Relaxed structures: AlGa3B4N4P4

Biaxial strain was applied to AlGa3B4N4P4 in the (0001) plane. Positive strain is tensile. The atoms and the rest of the lattice relaxed, so that the only stress is the imposed one.

AlGa3B4N4P4 (P-6m2), +1% biaxial strain in the (0001) plane, relaxed in PBE+D3(BJ) (VASP):
{"group": "P-6m2", "cell": {"a": 6.441, "c": 6.661}, "sites": [["Al", "1c", "1/3", "2/3", 0], ["B", "1d", "1/3", "2/3", 0.5], ["B", "3k", 0.3333, 0.1667, 0.5], ["Ga", "3j", 0.3349, 0.1675, 0], ["N", "1a", 0, 0, 0], ["N", "3j", 0.0064, 0.5032, 0], ["P", "1f", "2/3", "1/3", 0.5], ["P", "3k", 0.1667, 0.3333, 0.5]]}

AlGa3B4N4P4 (P-6m2), +2% biaxial strain in the (0001) plane, relaxed in PBE+D3(BJ) (VASP):
{"group": "P-6m2", "cell": {"a": 6.504, "c": 6.658}, "sites": [["Al", "1c", "1/3", "2/3", 0], ["B", "1d", "1/3", "2/3", 0.5], ["B", "3k", 0.3334, 0.1667, 0.5], ["Ga", "3j", 0.3318, 0.1659, 0], ["N", "1e", "2/3", "1/3", 0], ["N", "3j", 0.1699, 0.3399, 0], ["P", "1b", 0, 0, 0.5], ["P", "3k", 0.5, 0, 0.5]]}

AlGa3B4N4P4 (P-6m2), +3% biaxial strain in the (0001) plane, relaxed in PBE+D3(BJ) (VASP):
{"group": "P-6m2", "cell": {"a": 6.568, "c": 6.652}, "sites": [["Al", "1c", "1/3", "2/3", 0], ["B", "1d", "1/3", "2/3", 0.5], ["B", "3k", 0.3334, 0.1667, 0.5], ["Ga", "3j", 0.3318, 0.1659, 0], ["N", "1e", "2/3", "1/3", 0], ["N", "3j", 0.17, 0.34, 0], ["P", "1b", 0, 0, 0.5], ["P", "3k", 0.5, 0, 0.5]]}

AlGa3B4N4P4 (P-6m2), +3% biaxial strain in the (0001) plane, other dimensions held, relaxed in PBE+D3(BJ) (VASP):
{"group": "P-6m2", "cell": {"a": 6.568, "c": 6.661}, "sites": [["Al", "1c", "1/3", "2/3", 0], ["B", "1d", "1/3", "2/3", 0.5], ["B", "3k", 0.3334, 0.1667, 0.5], ["Ga", "3j", 0.3318, 0.1659, 0], ["N", "1e", "2/3", "1/3", 0], ["N", "3j", 0.17, 0.34, 0], ["P", "1b", 0, 0, 0.5], ["P", "3k", 0.5, 0, 0.5]]}
